Relaxed structures: Fe4Pt5Ni7

The amount of Ir in Fe4Pt5Ni7 was varied, by putting it in place of one Pt atom (site 4 of 4) in cells of 32 and 16 atoms. In each cell the atoms and the lattice relaxed.

Ir substituting for Pt (site 4 of 4) in Fe4Pt5Ni7 (Cmm2), 10% Ir, spin-polarized, relaxed in PBEsol:
32
Lattice="0 7.2204 0 -7.3877 0 0 3.6938 -3.6102 7.3551" pbc="T T T"
Pt -3.694 0 0.071
Pt 0 0 0.075
Fe -5.541 1.805 0.077
Fe -1.847 1.805 0.077
Pt -3.694 3.61 0.087
Pt 0 3.61 0.073
Fe -5.541 5.415 0.077
Fe -1.847 5.415 0.077
Ni -5.517 0 1.878
Ni -1.871 0 1.878
Ni -3.694 1.765 1.879
Ni 0 1.833 1.885
Ni -5.572 3.61 1.873
Ni -1.816 3.61 1.873
Ni 0 5.387 1.885
Ni -3.694 5.455 1.879
Ni -3.694 0 3.627
Ir 0 0 3.599
Fe -5.555 1.796 3.596
Fe -1.832 1.796 3.596
Pt -3.694 3.61 3.593
Ni 0 3.61 3.624
Fe -5.555 5.425 3.596
Fe -1.832 5.425 3.596
Ni -3.694 -1.803 5.484
Ni 0 -1.801 5.473
Pt -1.875 0 5.469
Pt 1.875 0 5.469
Ni -3.694 1.803 5.484
Ni 0 1.801 5.473
Pt -1.813 3.61 5.472
Pt 1.813 3.61 5.472

Ir substituting for Pt (site 4 of 4) in Fe4Pt5Ni7 (Cmm2), 20% Ir, spin-polarized, relaxed in PBEsol:
16
Lattice="3.6843 -3.6035 0 3.6843 3.6035 0 0 0 7.3634" pbc="T T T"
Fe 1.842 -1.802 0.076
Pt 0 0 0.08
Pt 3.684 0 0.072
Fe 1.842 1.802 0.076
Ni 3.684 -1.773 1.888
Ni 1.866 0 1.882
Ni 5.503 0 1.882
Ni 3.684 1.773 1.888
Fe 1.842 -1.802 3.599
Ir 0 0 3.606
Ni 3.684 0 3.629
Fe 1.842 1.802 3.599
Ni 3.684 -1.802 5.478
Pt 1.87 0 5.473
Pt 5.498 0 5.473
Ni 3.684 1.802 5.478
